Sr2Ca4GeO8 (I4/mmm)

This crystal was derived from Ca6GeO8 (Fm-3m) by replacing 33.3% of the Ca by Sr in an ordered pattern.

Method
We optimised the atoms and lattice with plane-wave r2SCAN, keeping the symmetry. We then ran the hybrid HSE06 on the result. For comparison we relaxed it with PBEsol.

Computing times, on virtual CPUs of a shared Intel Xeon server
Method | k-points | One run
r2SCAN | 5×5×5 | 90 s on 1 CPU
PBEsol | 5×5×5 | 81 s on 1 CPU
r2SCAN+D3(BJ)-ATM | 5×5×5 | 36 s on 1 CPU
HSE06 | 3×3×3 | 65 s on 1 CPU
One run is the wall time to compute the 15-atom cell from scratch, at fixed geometry with those k-points, plus any analysis of its bands, orbitals and charges, which differs between methods.

Properties
Property | r2SCAN | HSE06 | PBEsol
Band gap (eV) | 2.54 | 3.68 | 2.08
Formation energy (eV/atom) | −2.841 | n/a | −2.701
Volume per atom (Å³) | 14.91 | n/a | 14.70
Mean static permittivity | 15.8 | n/a | 17.0
Bulk modulus (GPa) | n/a | n/a | 106
Harmonic-mean electron mass (m_e) | 0.413 | n/a | 0.400

In r2SCAN the gap is indirect; the valence edge is mainly O p.

Stability
At 0 K, r2SCAN finds no imaginary vibration at the zone centre. Its r2SCAN energy of mixing from Ca6GeO8 and Sr6GeO8 in the Fm-3m structure is +38 meV/atom.

Structure
{"space_group": "I4/mmm (No. 139)", "abc_angstrom": [6.794, 6.794, 9.688], "angles": [90, 90, 90], "sites": [["O", "4d", 0, 0.5, 0.25], ["O", "4e", 0, 0, 0.2111], ["O", "8h", 0.2026, 0.2026, 0], ["Sr", "4c", 0, 0.5, 0], ["Ca", "8f", 0.25, 0.25, 0.25], ["Ge", "2a", 0, 0, 0]]}

Sr has 6 O at 2.42 to 2.45 Å; Ca has 6 O at 2.40 to 2.46 Å; Ge has 6 O at 1.95 to 2.05 Å.